Relaxed structures: HgZnTe2

In HgZnTe2, one Zn atom in 7 was replaced by In or Sb. All runs used one cell of 28 atoms, in which the atoms and the lattice relaxed.

HgZnTe2 (R3m), relaxed in PBE (CP2K):
{"group": "R3m", "cell": {"a": 4.554, "c": 22.448}, "sites": [["Hg", "3a", 0, 0, 0.7521], ["Te", "3a", 0, 0, 0.3689], ["Te", "3a", 0, 0, 0.8799], ["Zn", "3a", 0, 0, 0.2491]]}

In substituting for Zn in HgZnTe2 (R3m), 1 in 7, relaxed in r2SCAN (VASP):
{"group": "R3", "cell": {"a": 11.928, "c": 22.362}, "sites": [["Hg", "3a", 0, 0, 0.5329], ["Hg", "9b", 0.049, 0.8092, 0.2038], ["Hg", "9b", 0.1383, 0.4216, 0.5319], ["In", "3a", 0, 0, 0.0352], ["Te", "3a", 0, 0, 0.4059], ["Te", "3a", 0, 0, 0.9093], ["Te", "9b", 0.0484, 0.8115, 0.5846], ["Te", "9b", 0.0509, 0.7995, 0.0755], ["Te", "9b", 0.1424, 0.4287, 0.4053], ["Te", "9b", 0.143, 0.4276, 0.9172], ["Zn", "9b", 0.0461, 0.8122, 0.7024], ["Zn", "9b", 0.1422, 0.4329, 0.0351]]}

In substituting for Zn in HgZnTe2 (R3m), 1 in 7, relaxed in LDA (VASP):
{"group": "R3", "cell": {"a": 11.72, "c": 21.918}, "sites": [["Hg", "3a", 0, 0, 0.6097], ["Hg", "9b", 0.0501, 0.2452, 0.2772], ["Hg", "9b", 0.1426, 0.7157, 0.6065], ["In", "3a", 0, 0, 0.1075], ["Te", "3a", 0, 0, 0.2344], ["Te", "3a", 0, 0, 0.737], ["Te", "9b", 0.0471, 0.2381, 0.4041], ["Te", "9b", 0.0487, 0.2386, 0.8926], ["Te", "9b", 0.1317, 0.718, 0.7343], ["Te", "9b", 0.1446, 0.7146, 0.2249], ["Zn", "9b", 0.0423, 0.2335, 0.7742], ["Zn", "9b", 0.1459, 0.7128, 0.1066]]}

In substituting for Zn in HgZnTe2 (R3m), 1 in 7, relaxed in PBE (CP2K):
{"group": "R3", "cell": {"a": 12.168, "c": 22.55}, "sites": [["Hg", "3a", 0, 0, 0.8189], ["Hg", "9b", 0.0492, 0.8082, 0.4895], ["Hg", "9b", 0.1395, 0.4236, 0.818], ["In", "3a", 0, 0, 0.3235], ["Te", "3a", 0, 0, 0.195], ["Te", "3a", 0, 0, 0.6909], ["Te", "9b", 0.0492, 0.8121, 0.8697], ["Te", "9b", 0.0516, 0.7963, 0.3608], ["Te", "9b", 0.1412, 0.4289, 0.6904], ["Te", "9b", 0.1432, 0.4282, 0.2019], ["Zn", "9b", 0.0447, 0.8117, 0.989], ["Zn", "9b", 0.1427, 0.4327, 0.3212]]}

Sb substituting for Zn in HgZnTe2 (R3m), 1 in 7, relaxed in r2SCAN (VASP):
{"group": "R3", "cell": {"a": 12.07, "c": 22.028}, "sites": [["Hg", "3a", 0, 0, 0.8189], ["Hg", "9b", 0.0502, 0.8067, 0.4855], ["Hg", "9b", 0.1357, 0.4197, 0.8222], ["Sb", "3a", 0, 0, 0.3311], ["Te", "3a", 0, 0, 0.203], ["Te", "3a", 0, 0, 0.6907], ["Te", "9b", 0.0461, 0.8116, 0.8697], ["Te", "9b", 0.0563, 0.7841, 0.3572], ["Te", "9b", 0.1383, 0.4319, 0.6924], ["Te", "9b", 0.1472, 0.4332, 0.2], ["Zn", "9b", 0.0363, 0.8119, 0.9889], ["Zn", "9b", 0.1415, 0.4395, 0.3196]]}

Sb substituting for Zn in HgZnTe2 (R3m), 1 in 7, relaxed in LDA (VASP):
{"group": "R3", "cell": {"a": 11.856, "c": 21.535}, "sites": [["Hg", "3a", 0, 0, 0.4672], ["Hg", "9b", 0.0483, 0.242, 0.129], ["Hg", "9b", 0.1395, 0.7161, 0.4678], ["Sb", "3a", 0, 0, 0.9472], ["Te", "3a", 0, 0, 0.0797], ["Te", "3a", 0, 0, 0.5958], ["Te", "9b", 0.0404, 0.2344, 0.2595], ["Te", "9b", 0.0467, 0.2333, 0.7536], ["Te", "9b", 0.1161, 0.7237, 0.5965], ["Te", "9b", 0.1451, 0.7131, 0.0835], ["Zn", "9b", 0.0331, 0.2266, 0.6332], ["Zn", "9b", 0.1468, 0.7039, 0.9637]]}

Sb substituting for Zn in HgZnTe2 (R3m), 1 in 7, relaxed in PBE (CP2K):
{"group": "R3", "cell": {"a": 12.26, "c": 22.434}, "sites": [["Hg", "3a", 0, 0, 0.4661], ["Hg", "9b", 0.0495, 0.2489, 0.131], ["Hg", "9b", 0.1411, 0.7168, 0.466], ["Sb", "3a", 0, 0, 0.9601], ["Te", "3a", 0, 0, 0.0873], ["Te", "3a", 0, 0, 0.5943], ["Te", "9b", 0.0405, 0.2355, 0.2602], ["Te", "9b", 0.0476, 0.2341, 0.7513], ["Te", "9b", 0.1193, 0.7218, 0.5944], ["Te", "9b", 0.1445, 0.7127, 0.0827], ["Zn", "9b", 0.0372, 0.2283, 0.6318], ["Zn", "9b", 0.1448, 0.7036, 0.9634]]}
